Relaxed structures: Cr2Rh3

Films of Cr2Rh3 were cut with (001) or (101) faces. Each has the bulk's composition, and bare surfaces. Indices refer to the conventional cell of the ordered crystal (I4/mmm). On the cubic axes of the simpler crystal in which Cr and Rh aren't told apart, (001) is of the type {100} and (101) is of the type {551}. The in-plane lattice was held at the bulk's, and all atoms relaxed.

The (001) surface of Cr2Rh3 (I4/mmm), 9.1 Å film, relaxed in r2SCAN:
5
Lattice="2.6503 0 0 0 2.6503 0 0 0 20.0364" pbc="T T F"
Rh 1.325 1.325 6.538
Cr 0 0 8.192
Rh 1.325 1.325 10.018
Cr 0 0 11.845
Rh 1.325 1.325 13.499

The (001) surface of Cr2Rh3 (I4/mmm), 9.1 Å film, relaxed in PBEsol:
5
Lattice="2.638 0 0 0 2.638 0 0 0 20.0364" pbc="T T F"
Rh 1.319 1.319 6.55
Cr 0 0 8.201
Rh 1.319 1.319 10.018
Cr 0 0 11.835
Rh 1.319 1.319 13.486

The (101) surface of Cr2Rh3 (I4/mmm), 7.8 Å film, spin-polarized, relaxed in r2SCAN (doubtful):
15
Lattice="2.6503 0 0 -1.3252 9.2322 0 0 0 20.3116" pbc="T T F"
Cr 1.325 1.631 6.494
Rh 1.325 5.403 7.083
Rh 1.325 8.831 7.459
Rh 0 3.256 7.951
Cr 0 6.868 8.586
Cr 1.325 1.178 8.997
Rh 1.325 4.951 9.7
Rh 1.325 8.471 10.156
Rh 0 2.759 10.612
Cr 0 6.531 11.315
Cr 1.325 0.841 11.726
Rh 1.325 4.454 12.361
Rh 1.325 8.111 12.853
Rh 0 2.307 13.229
Cr 0 6.079 13.817

The (101) surface of Cr2Rh3 (I4/mmm), 7.8 Å film, spin-polarized, relaxed in PBEsol (doubtful):
15
Lattice="2.638 0 0 -1.319 9.1867 0 0 0 20.3116" pbc="T T F"
Cr 1.319 1.538 6.703
Rh 1.319 5.429 7.167
Rh 1.319 8.766 7.535
Rh 0 3.194 7.956
Cr 0 6.797 8.694
Cr 1.319 1.181 8.988
Rh 1.319 4.951 9.724
Rh 1.319 8.429 10.156
Rh 0 2.721 10.588
Cr 0 6.491 11.324
Cr 1.319 0.874 11.617
Rh 1.319 4.478 12.356
Rh 1.319 8.093 12.777
Rh 0 2.243 13.144
Cr 0 6.133 13.609
